Relaxed structures: Hf2Nb2CN2

One point defect at a time was put into Hf2Nb2CN2: N vacancy (site 1 of 2); Nb vacancy (5-fold site). The perfect cell has 35 atoms. Its lattice was held, and the atoms relaxed.

A neutral N vacancy (site 1 of 2) in Hf2Nb2CN2 (Imm2), 35-atom cell, relaxed in r2SCAN:
34
Lattice="6.7195 -2.242 -4.4788 -6.7195 2.242 -4.4788 2.2398 6.726 -4.4788" pbc="T T T"
N 2.244 6.717 -13.4
N 2.244 4.497 -11.253
Hf 2.24 6.677 -11.273
C -0.003 6.737 -11.228
Hf 0 2.242 -9.013
Nb 2.223 4.437 -8.952
Nb 6.736 4.531 -8.952
Hf 0.037 6.753 -8.983
Nb -2.225 4.442 -8.929
N -0.004 4.493 -8.921
N 4.48 4.484 -8.916
C 2.227 0.003 -6.751
Hf 4.468 0 -6.79
N 4.492 2.248 -6.756
Hf -4.468 4.484 -6.79
C -2.227 4.481 -6.751
Hf 0 4.533 -6.794
Hf 4.48 4.484 -6.801
N -0.004 6.713 -6.774
C 2.243 4.473 -6.749
Nb -2.309 2.236 -6.604
Nb 2.309 2.248 -6.604
Nb 6.728 2.271 -6.594
Nb -2.24 6.726 -6.597
Nb 2.232 6.697 -6.594
Hf 2.198 0.016 -4.502
Nb -4.495 2.284 -4.45
Hf -2.198 4.468 -4.502
Hf 2.203 4.457 -4.504
N -2.25 2.243 -4.436
Nb 0 2.242 -4.426
N 2.25 2.241 -4.436
N 2.227 -0.006 -2.277
C 0 2.242 -2.28

A neutral N vacancy (site 1 of 2) in Hf2Nb2CN2 (Imm2), 35-atom cell, relaxed in PBEsol:
34
Lattice="6.6616 -2.2297 -4.4558 -6.6616 2.2297 -4.4558 2.2205 6.6891 -4.4558" pbc="T T T"
N 2.224 6.683 -13.339
N 2.223 4.475 -11.184
Hf 2.22 6.641 -11.219
C 0 6.705 -11.171
Hf 0 2.23 -8.963
Nb -2.208 4.422 -8.887
Nb 2.207 4.417 -8.907
N -0.004 4.465 -8.883
N 4.441 4.459 -8.88
Nb 6.675 4.502 -8.907
Hf 0.034 6.712 -8.933
Hf 4.431 -0.004 -6.761
Hf -4.431 4.463 -6.761
Hf 0 4.507 -6.763
Hf 4.441 4.459 -6.771
C 2.207 0.006 -6.718
N 4.456 2.234 -6.713
C 2.221 4.443 -6.715
C -2.207 4.453 -6.718
N -0.003 6.673 -6.728
Nb -2.302 2.225 -6.562
Nb 2.302 2.235 -6.562
Nb 6.666 2.259 -6.555
Nb -2.221 6.689 -6.558
Nb 2.216 6.66 -6.555
Hf 2.181 0.016 -4.477
Hf -2.181 4.444 -4.477
Hf 2.186 4.436 -4.478
N -2.224 2.23 -4.426
Nb 0 2.23 -4.398
N 2.224 2.229 -4.426
Nb -4.453 2.267 -4.431
N 2.206 -0.004 -2.257
C 0 2.23 -2.266

A neutral Nb vacancy (5-fold site) in Hf2Nb2CN2 (Imm2), 35-atom cell, relaxed in r2SCAN:
34
Lattice="6.7195 -2.242 -4.4788 -6.7195 2.242 -4.4788 2.2398 6.726 -4.4788" pbc="T T T"
N 2.201 4.494 -11.246
C 0.007 6.745 -11.225
Hf 0.006 2.173 -9.015
Nb 6.753 4.494 -8.981
Nb 2.233 4.403 -8.932
N 0.011 4.474 -8.936
N 4.472 4.49 -8.922
Hf -0.042 6.736 -8.933
N 0 0 -8.845
Hf 4.508 -0.058 -6.787
N 0.038 2.232 -6.767
Hf -4.509 4.444 -6.803
C 2.24 4.396 -6.794
C -2.24 4.484 -6.753
Hf 0.029 4.524 -6.803
Hf 4.451 4.542 -6.787
Hf 0 0 -6.715
C 2.233 -0.019 -6.746
N 4.48 2.242 -6.743
N -0.103 6.718 -6.74
Nb 2.245 2.185 -6.611
Nb -2.172 2.253 -6.606
Nb 6.714 2.299 -6.611
Nb -2.308 6.715 -6.606
Hf 2.282 -0.01 -4.454
Nb -4.514 2.232 -4.502
Nb 4.48 2.242 -4.487
Nb 0.007 2.323 -4.453
N 2.229 2.252 -4.458
Hf -2.24 4.484 -4.484
Hf 2.233 4.553 -4.536
N -2.232 2.236 -4.443
N 2.343 0.008 -2.262
C 0 2.33 -2.315

A neutral Nb vacancy (5-fold site) in Hf2Nb2CN2 (Imm2), 35-atom cell, relaxed in PBEsol:
34
Lattice="6.6616 -2.2297 -4.4558 -6.6616 2.2297 -4.4558 2.2205 6.6891 -4.4558" pbc="T T T"
N 2.185 4.468 -11.181
C 0.006 6.707 -11.169
Hf 0.005 2.17 -8.965
N 0.008 4.449 -8.898
Nb 2.213 4.383 -8.892
N 4.431 4.463 -8.885
Nb 6.689 4.473 -8.938
Hf -0.024 6.697 -8.88
N 0 0 -8.821
Hf 4.464 -0.051 -6.759
Hf -4.466 4.424 -6.77
C 2.221 4.374 -6.759
Hf 0.025 4.495 -6.77
Hf 4.418 4.511 -6.759
Hf 0 0 -6.697
C 2.214 -0.018 -6.713
N 0.036 2.221 -6.725
N 4.441 2.23 -6.701
C -2.221 4.459 -6.719
N -0.088 6.681 -6.693
Nb -2.156 2.239 -6.562
Nb 2.224 2.177 -6.567
Nb 6.658 2.282 -6.567
Nb -2.285 6.68 -6.562
Nb -4.469 2.216 -4.482
Nb 4.441 2.23 -4.468
Hf -2.221 4.459 -4.458
Hf 2.215 4.519 -4.509
Hf 2.245 -0.008 -4.424
N -2.21 2.226 -4.429
N 2.213 2.241 -4.442
Nb 0.008 2.306 -4.436
C -0.001 2.315 -2.303
N 2.309 0.008 -2.237
